Relaxed structures: SrBiO2I

A uniaxial stress strained SrBiO2I along [100]. Positive strain is tensile. The atoms and the rest of the lattice relaxed, so that the only stress is the imposed one.

SrBiO2I (Cmcm), relaxed in PBEsol+D3 (SIESTA):
{"group": "Cmcm", "cell": {"a": 5.838, "b": 13.04, "c": 5.766}, "sites": [["Bi", "4c", 0, 0.4217, 0.25], ["I", "4c", 0, 0.2463, 0.75], ["O", "8e", 0.2368, 0.5, 0], ["Sr", "4c", 0, 0.0963, 0.25]]}

SrBiO2I (Cmcm), -0.5% uniaxial strain along [100], relaxed in PBEsol (our DFT code):
{"group": "Cmcm", "cell": {"a": 5.821, "b": 13.428, "c": 5.741}, "sites": [["Bi", "4c", 0, 0.4246, 0.25], ["I", "4c", 0, 0.2451, 0.75], ["O", "8e", 0.2333, 0.5, 0], ["Sr", "4c", 0, 0.094, 0.25]]}

SrBiO2I (Cmcm), -0.5% uniaxial strain along [100], relaxed in PBEsol+D3 (SIESTA):
{"group": "Cmcm", "cell": {"a": 5.809, "b": 13.075, "c": 5.77}, "sites": [["Bi", "4c", 0, 0.4217, 0.25], ["I", "4c", 0, 0.2466, 0.75], ["O", "8e", 0.2373, 0.5, 0], ["Sr", "4c", 0, 0.0966, 0.25]]}

SrBiO2I (Cmcm), -1% uniaxial strain along [100], relaxed in PBEsol (our DFT code):
{"group": "Cmcm", "cell": {"a": 5.791, "b": 13.458, "c": 5.744}, "sites": [["Bi", "4c", 0, 0.4247, 0.25], ["I", "4c", 0, 0.2453, 0.75], ["O", "8e", 0.2339, 0.5, 0], ["Sr", "4c", 0, 0.0943, 0.25]]}

SrBiO2I (Cmcm), -1% uniaxial strain along [100], relaxed in PBEsol+D3 (SIESTA):
{"group": "Cmcm", "cell": {"a": 5.78, "b": 13.106, "c": 5.774}, "sites": [["Bi", "4c", 0, 0.4218, 0.25], ["I", "4c", 0, 0.2467, 0.75], ["O", "8e", 0.2379, 0.5, 0], ["Sr", "4c", 0, 0.0968, 0.25]]}

SrBiO2I (Cmcm), -1.5% uniaxial strain along [100], relaxed in PBEsol (our DFT code):
{"group": "Cmcm", "cell": {"a": 5.762, "b": 13.488, "c": 5.748}, "sites": [["Bi", "4c", 0, 0.4247, 0.25], ["I", "4c", 0, 0.2456, 0.75], ["O", "8e", 0.2344, 0.5, 0], ["Sr", "4c", 0, 0.0946, 0.25]]}

SrBiO2I (Cmcm), -1.5% uniaxial strain along [100], relaxed in PBEsol+D3 (SIESTA):
{"group": "Cmcm", "cell": {"a": 5.751, "b": 13.137, "c": 5.778}, "sites": [["Bi", "4c", 0, 0.4219, 0.75], ["I", "4c", 0, 0.2468, 0.25], ["O", "8e", 0.2384, 0.5, 0], ["Sr", "4c", 0, 0.0971, 0.75]]}

SrBiO2I (Cmcm), -1.5% uniaxial strain along [100], other dimensions held, relaxed in PBEsol (our DFT code):
{"group": "Cmcm", "cell": {"a": 5.762, "b": 13.399, "c": 5.737}, "sites": [["Bi", "4c", 0, 0.4242, 0.25], ["I", "4c", 0, 0.2457, 0.75], ["O", "8e", 0.2344, 0.5, 0], ["Sr", "4c", 0, 0.095, 0.25]]}

SrBiO2I (Cmcm), -1.5% uniaxial strain along [100], other dimensions held, relaxed in PBEsol+D3 (SIESTA):
{"group": "Cmcm", "cell": {"a": 5.751, "b": 13.039, "c": 5.766}, "sites": [["Bi", "4c", 0, 0.4212, 0.75], ["I", "4c", 0, 0.2468, 0.25], ["O", "8e", 0.2384, 0.5, 0], ["Sr", "4c", 0, 0.0975, 0.75]]}
